Relaxed structures: Pt

Biaxial strain was applied to pure Pt in the (111) plane. Positive strain is tensile. The atoms and the rest of the lattice relaxed, so that the only stress is the imposed one.

Pt (Fm-3m), relaxed in optB86b-vdW (VASP):
{"group": "Fm-3m", "cell": {"a": 3.949}, "sites": [["Pt", "4a", 0, 0, 0]]}

Pt (Fm-3m), +0.75% biaxial strain in the (111) plane, relaxed in r2SCAN (our DFT code):
{"group": "R-3m", "cell": {"a": 2.807, "c": 6.758}, "sites": [["Pt", "3a", 0, 0, 0]]}

Pt (Fm-3m), +0.75% biaxial strain in the (111) plane, relaxed in PBEsol (our DFT code):
{"group": "R-3m", "cell": {"a": 2.791, "c": 6.726}, "sites": [["Pt", "3a", 0, 0, 0]]}

Pt (Fm-3m), +0.75% biaxial strain in the (111) plane, relaxed in optB86b-vdW (VASP):
{"group": "R-3m", "cell": {"a": 2.813, "c": 6.779}, "sites": [["Pt", "3a", 0, 0, 0]]}

Pt (Fm-3m), +0.75% biaxial strain in the (111) plane, relaxed in r2SCAN+SOC (our DFT code):
{"group": "R-3m", "cell": {"a": 2.807, "c": 6.762}, "sites": [["Pt", "3a", 0, 0, 0]]}

Pt (Fm-3m), +1.5% biaxial strain in the (111) plane, relaxed in r2SCAN (our DFT code):
{"group": "R-3m", "cell": {"a": 2.828, "c": 6.697}, "sites": [["Pt", "3a", 0, 0, 0]]}

Pt (Fm-3m), +1.5% biaxial strain in the (111) plane, relaxed in PBEsol (our DFT code):
{"group": "R-3m", "cell": {"a": 2.812, "c": 6.669}, "sites": [["Pt", "3a", 0, 0, 0]]}

Pt (Fm-3m), +1.5% biaxial strain in the (111) plane, relaxed in optB86b-vdW (VASP):
{"group": "R-3m", "cell": {"a": 2.834, "c": 6.72}, "sites": [["Pt", "3a", 0, 0, 0]]}

Pt (Fm-3m), +1.5% biaxial strain in the (111) plane, relaxed in r2SCAN+SOC (our DFT code):
{"group": "R-3m", "cell": {"a": 2.828, "c": 6.703}, "sites": [["Pt", "3a", 0, 0, 0]]}

Pt (Fm-3m), +2.25% biaxial strain in the (111) plane, relaxed in r2SCAN (our DFT code):
{"group": "R-3m", "cell": {"a": 2.849, "c": 6.64}, "sites": [["Pt", "3a", 0, 0, 0]]}

Pt (Fm-3m), +2.25% biaxial strain in the (111) plane, relaxed in PBEsol (our DFT code):
{"group": "R-3m", "cell": {"a": 2.833, "c": 6.616}, "sites": [["Pt", "3a", 0, 0, 0]]}

Pt (Fm-3m), +2.25% biaxial strain in the (111) plane, relaxed in optB86b-vdW (VASP):
{"group": "R-3m", "cell": {"a": 2.855, "c": 6.666}, "sites": [["Pt", "3a", 0, 0, 0]]}

Pt (Fm-3m), +2.25% biaxial strain in the (111) plane, relaxed in r2SCAN+SOC (our DFT code):
{"group": "R-3m", "cell": {"a": 2.849, "c": 6.647}, "sites": [["Pt", "3a", 0, 0, 0]]}

Pt (Fm-3m), +2.25% biaxial strain in the (111) plane, other dimensions held, relaxed in r2SCAN (our DFT code):
{"group": "R-3m", "cell": {"a": 2.849, "c": 6.824}, "sites": [["Pt", "3a", 0, 0, 0]]}

Pt (Fm-3m), +2.25% biaxial strain in the (111) plane, other dimensions held, relaxed in PBEsol (our DFT code):
{"group": "R-3m", "cell": {"a": 2.833, "c": 6.786}, "sites": [["Pt", "3a", 0, 0, 0]]}

Pt (Fm-3m), +2.25% biaxial strain in the (111) plane, other dimensions held, relaxed in optB86b-vdW (VASP):
{"group": "R-3m", "cell": {"a": 2.855, "c": 6.84}, "sites": [["Pt", "3a", 0, 0, 0]]}

Pt (Fm-3m), +2.25% biaxial strain in the (111) plane, other dimensions held, relaxed in r2SCAN+SOC (our DFT code):
{"group": "R-3m", "cell": {"a": 2.849, "c": 6.825}, "sites": [["Pt", "3a", 0, 0, 0]]}
